Crystal record: Rb6MnFeO5 (Cm)

The starting structure is that of Cs6Fe2O5 (Cm), with the Fe on one of its sites replaced by Mn, and Cs replaced by Rb.

Method
VASP relaxed the atoms and the lattice in PBE+U, with PBE PAW potentials (O, Mn_pv, Fe_pv, Rb_sv), a 520 eV cutoff, Gaussian smearing of 0.05 eV, U = 3.9 eV on Mn d, U = 5.3 eV on Fe d and 4×4×3 k-points along the computed cell's own vectors. r2SCAN was run once at that geometry, with no U, from the same starting spins. The spins are collinear and spin–orbit coupling is left out, so no moment has an orbital part. An atom's moment is the part within a sphere round it, so the atoms' moments needn't add up to the cell's. In a test, such moments on V to Ni lay typically 0.2 to 0.4 μB from measured ordered moments. In a test, a search of spin orders like the one below ended with antiparallel spins for three in four known antiferromagnets, and with parallel ones for seven in eight ferromagnets.

Computing times, on virtual CPUs of a shared Intel Xeon server
Method | k-points | Work | Runs | Total CPU time
PBE+U (VASP) | 4×4×3 | 1 cell of 13 atoms, relaxed | 10 | 3 h
r2SCAN (VASP) | 4×4×3 | 1 cell of 13 atoms, fixed geometry | 1 | 24 min
A total includes any relaxation, mostly from another method's geometry, and further runs for band edges, spin states, other properties or references, whose cells and meshes can differ.

The PBE+U formation energy is against the pure elements, each relaxed by the same method but with no U on Mn or Fe. It includes the fitted corrections of Wang et al. (2021) that the Materials Project uses: −0.687 eV for each O, −1.668 eV for each Mn and −2.256 eV for each Fe. In a test on known compounds, such values lay typically 0.05 eV per atom from measured enthalpies, and over 0.18 in one case of ten. It doesn't show whether the crystal is stable against other compounds.

Structure
The crystal is monoclinic, Cm (No. 8), with a = 7.142 Å, b = 12.340 Å, c = 7.104 Å, β = 90.1°. These and the sites are of the conventional cell, and the computed one has 13 atoms.

Element | Site | Position | Spin moment in PBE+U (μB) | Spin moment in r2SCAN (μB)
O | 2a | 0.3382, 0, 0.3196 | −0.03 | −0.06
O | 4b | 0.1619, 0.3616, 0.5861 | 0.03 | 0.07
O | 4b | 0.0467, 0.1326, 0.0355 | −0.08 | −0.16
Mn | 2a | 0.5557, 0, 0.5007 | 4.42 | 4.25
Fe | 2a | 0.1493, 0, 0.1249 | −3.66 | −3.50
Rb | 2a | 0.0105, 0, 0.6158 | 0.01 | 0.01
Rb | 2a | 0.7067, 0, 0.9952 | 0.00 | 0.01
Rb | 4b | 0.3584, 0.2362, 0.3137 | 0.00 | 0.00
Rb | 4b | 0.3546, 0.2193, 0.8139 | 0.00 | 0.00

Results
Net spin moment of the 13-atom cell: PBE+U gives 1.00 μB, r2SCAN gives 1.00 μB
Formation energy: PBE+U gives −1.458 eV/atom
Volume: PBE+U gives 24.08 Å³ per atom

In PBE+U the state given has antiparallel spins that don't cancel, and a gap at the computed k-points. Its spins started with sizes of 5 μB on Mn and 5 μB on Fe. The crystal was first relaxed from a start with parallel spins, and two other patterns of signs were then tried at that geometry. The lower lay 24 meV per atom of Fe or Mn below the first state, so it was relaxed in its turn and is the one given. The first had parallel spins, with a net moment of 9.00 μB for this cell. An order that wasn't tried may lie lower. The relaxation kept the symmetry of the atoms and their starting spins. Any distortions of under 0.02 Å were then averaged out.